Crystal record: AsInPbCl6 (P312)

This crystal was modelled from ScInPbBr6 (P312) by replacing Br by Cl, then replacing Sc by As.

How was it computed?
We optimised the atoms and lattice with plane-wave HSE06 in VASP, keeping the symmetry. For comparison we relaxed it with r2SCAN (VASP) and the machine-learned potential SevenNet-0.

Computing times, on virtual CPUs of a shared AMD EPYC server
Method | k-points | One run
HSE06 (VASP) | 3×3×3 | 7.3 min on 16 CPUs
r2SCAN (VASP) | 4×4×4 | 4.8 min on 1 CPU
r2SCAN0 (VASP) | 2×2×2 | 1.7 min on 4 CPUs
SevenNet-0 | n/a | under 1 s on 1 CPU
One run is the wall time to compute the 9-atom cell from scratch, at fixed geometry with those k-points, plus any analysis of its bands, orbitals and charges, which differs between methods. Semilocal runs correct the energies, forces and stresses of HSE06 (VASP) for a coarse k-mesh, and a single run's time leaves them out.

A machine-learned potential finds that this structure, once disturbed, distorts and gains at least 7 meV per atom. Spin-orbit coupling is left out of the properties listed below, though the crystal holds Pb. The HSE06 k-mesh is coarse, which can put its gap about 0.05 eV off.

What does the calculation predict?
Property | Method and value
Band gap (eV) | HSE06 gives 2.90, r2SCAN gives 2.15
Formation energy (eV/atom) | HSE06 gives −0.856, r2SCAN gives −0.966, SevenNet-0 gives −0.949
Volume per atom (Å³) | HSE06 gives 32.93, r2SCAN gives 31.73, SevenNet-0 gives 33.26
Harmonic-mean hole mass (m_e) | r2SCAN gives 0.54

In HSE06 the gap is direct; the valence edge is mainly Cl p and In s; the conduction edge is mainly As p and Pb p. r2SCAN0 typically makes a semiconductor's gap 0.7 eV too wide. The hybrid r2SCAN0 in the program VASP disagrees on the band gap, giving 3.72 eV. TASK in the program GPAW has no result, as it didn't converge within the allowed steps.

What is known of its stability?
At 0 K, SevenNet-0 finds it unstable, with imaginary vibration at the zone centre (down to 128i cm⁻¹).

Where are the atoms?
The crystal is trigonal (P312). Its primitive cell in extended XYZ format, in Å:
9
Lattice="0 6.1237 3.5355 0 -6.1237 3.5355 6.8438 0 0" pbc="T T T"
As 0 -2.041 3.536
Cl 1.473 -1.993 1.511
Cl 1.473 -0.312 4.59
Cl 1.473 -3.819 4.506
Cl 5.37 -1.993 5.56
Cl 5.37 -0.312 2.481
Cl 5.37 -3.819 2.565
In 3.422 2.041 3.536
Pb 0 0 0